Crystal record: V2FePd5 (P-4m2)

This crystal was modelled from VNi3 (I4/mmm) by replacing 83.3% of the Ni by Cu in an ordered pattern, then replacing Ni by Fe, then replacing Cu by Pd.

VASP relaxed the cell in PBEsol, with PBE PAW potentials (V_sv, Fe, Pd), a 500 eV cutoff, Gaussian smearing of 0.1 eV. A copy was also relaxed with the machine-learned potential MACE-MPA-0.

Computing times, on virtual CPUs of a shared Intel Xeon server
Method | k-points | One run
PBEsol (VASP) | 10×10×7 | not given
MACE-MPA-0 | n/a | under 1 s on 1 CPU
PBEsol+DMFT (w2dynamics) | 12×12×6 | 23 min on 16 CPUs
One run is the wall time to compute the 8-atom cell from scratch, at fixed geometry with those k-points, plus any analysis of its bands, orbitals and charges, which differs between methods. DMFT's k-points and times are for primitive cells, which can have fewer atoms, and one run covers its bands and all the iterations of its loop.

The cell's proportions changed by 37% as it relaxed. The spins were started parallel, and another order may lie lower.

The crystal is tetragonal (P-4m2). Its primitive cell in extended XYZ format, in Å:
8
Lattice="1.8978 1.8978 -2.684 1.8978 1.8978 2.684 5.3785 -5.3785 0" pbc="T T T"
V 5.351 -5.351 0
V 4.615 -0.819 0
Pd 7.234 -3.438 0
Pd 2.732 -2.732 0
Pd 4.983 -3.085 1.342
Pd 2.294 -0.396 -1.342
Pd 2.294 -0.396 1.342
Fe 4.983 -3.085 -1.342

At 0 K, MACE-MPA-0 finds no imaginary vibration in a supercell of 32 atoms.

Property | Method and value
Formation energy (eV/atom) | MACE-MPA-0 gives −0.202
Volume per atom (Å³) | MACE-MPA-0 gives 14.41
Bulk modulus (GPa) | MACE-MPA-0 gives 160

OptPBE-vdW in the program VASP has no result, as it relaxes the parent to another structure. r2SCAN in the program VASP has no result, as it relaxes the parent to another structure. Dynamical mean-field theory (PBEsol+DMFT in w2dynamics; U = 6.6 eV and J = 0.82 eV on Fe d; U = 5.1 eV and J = 0.7 eV on Pd d; U = 4.9 eV and J = 0.64 eV on V d) describes the paramagnet at 600 K. Such results depend on U and J. The paramagnet is a metal whose carriers scatter strongly off the large moments of Fe, so no mass enhancement is given. It has unscreened d moments of up to 2.0 μB.